Cs2ThH2S4 (P-1)

The starting structure is a calculated one from the Alexandria database (agm004563742).

We optimised the atoms and lattice with plane-wave HSE06 in our DFT code, keeping the symmetry. We then ran r2SCAN+SOC (our DFT code) on the result. For comparison we relaxed it with r2SCAN (our DFT code).

Computing times, on virtual CPUs of a shared AMD EPYC server
Method | k-points | One run
HSE06 (our DFT code) | 7×4×3 | 89 s on 2 CPUs
HSE06 (VASP) | 4×2×2 | not given
r2SCAN (our DFT code) | 7×4×3 | 70 s on 1 CPU
r2SCAN+SOC (our DFT code) | 7×4×3 | 78 s on 2 CPUs
HSE12s (our DFT code) | 4×2×2 | 63 s on 1 CPU
One run is the wall time to compute the 9-atom cell from scratch, at fixed geometry with those k-points, plus any analysis of its bands, orbitals and charges, which differs between methods. Semilocal runs correct the energies, forces and stresses of HSE06 (VASP) for a coarse k-mesh, and a single run's time leaves them out.

The formation energy's elemental references include the S8 molecule.

The crystal is triclinic (P-1). Its primitive cell in POSCAR format:
Cs2ThH2S4
1.0
4.1453 -0.0052 0.0029
-0.1599 7.6958 0.0227
-2.0169 -3.718 8.2125
H S Cs Th
2 4 2 1
Direct
0.1456 0.8804 0.6567
0.8544 0.1196 0.3433
0.1726 0.17 0.3504
0.8274 0.83 0.6496
0.4948 0.7629 0.9999
0.5052 0.2371 0.0001
0.1461 0.6317 0.2777
0.8539 0.3683 0.7223
0 0 0

Th has 6 S at 2.75 to 2.88 Å.

Method | Band gap (eV) | Formation energy (eV/atom) | Volume per atom (Å³) | Harmonic-mean hole mass (m_e)
HSE06 | 3.62 | −1.319 | 29.15 | n/a
r2SCAN | 3.12 | −1.408 | 28.97 | 1.09
r2SCAN+SOC | 3.13 | n/a | n/a | 1.15

In HSE06 the gap is indirect; the conduction edge is mainly Th d.

At 0 K, PBEsol in our DFT code finds no imaginary vibration at the zone centre.